MgPbSeS (P1)

This crystal was built from MgCdS2 (P1) by replacing 50% of the S by Se in an ordered pattern, then replacing Cd by Pb.

How was it computed?
HSE06: hybrid DFT (our DFT code), gave the structure
r2SCAN: meta-GGA DFT (our DFT code), relaxed for itself

Computing times, on virtual CPUs of a shared AMD EPYC server
Method | k-points | One run
HSE06 (our DFT code) | 4×3×2 | 1.7 min on 1 CPU
r2SCAN (our DFT code) | 7×4×3 | 1.7 min on 1 CPU
r2SCAN+rVV10 (our DFT code) | 7×4×3 | 64 s on 1 CPU
rMS-RPBEl (VASP) | 7×4×3 | not given
HISS (our DFT code) | 4×3×2 | 1.8 min on 1 CPU
One run is the wall time to compute the 8-atom cell from scratch, at fixed geometry with those k-points, plus any analysis of its bands, orbitals and charges, which differs between methods. Semilocal runs correct the energies, forces and stresses of HSE06 (our DFT code) and HISS (our DFT code) for a coarse k-mesh, and a single run's time leaves them out.

An atom moved by 0.8 Å as the cell relaxed, so its bonds may not be those that it was built with. The cell's proportions changed by 50% as it relaxed. To within 0.02 Å, the relaxed crystal has the higher symmetry Cm. In a test of crystals so near a higher symmetry, about one in twenty had stopped over 1 meV per atom short of its minimum. Spin-orbit coupling is left out of the properties listed below, though the crystal holds Pb. The formation energy's elemental references include the S8 molecule. The HSE06 k-mesh is coarse, which can put its gap about 0.05 eV off.

Where are the atoms?
The crystal is triclinic (P1). Its primitive cell in extended XYZ format, in Å:
8
Lattice="3.9871 0.5794 0.5435 0.9813 7.0511 0.4734 2.9114 0.8798 8.1555" pbc="T T T"
Mg 7.53 8.454 9.073
Mg 4.427 3.871 6.318
Se 2.736 2.799 4.652
Se 4.539 6.131 3.069
S 4.021 6.218 6.794
S 4.358 2.479 8.325
Pb 2.919 3.969 2.056
Pb 6.096 7.565 5.39

What does the calculation predict?
Band gap (eV): HSE06 gives 2.28, r2SCAN gives 1.98
Formation energy (eV/atom): HSE06 gives −0.983, r2SCAN gives −1.068
Volume per atom (Å³): HSE06 gives 26.64, r2SCAN gives 26.50

In HSE06 the gap is indirect. LDA in the program VASP disagrees on the volume per atom, giving 23.91 Å³. Local-orbital rev-vdW-DF2 in the program CP2K has no result, as it failed a test of convergence. Local-orbital LDA in the program SIESTA has no result, as its relaxation didn't settle in 14 steps.

What is known of its stability?
At 0 K, HSE06 finds no imaginary vibration at the zone centre, though the hybrid HISS in our DFT code finds it unstable against strain.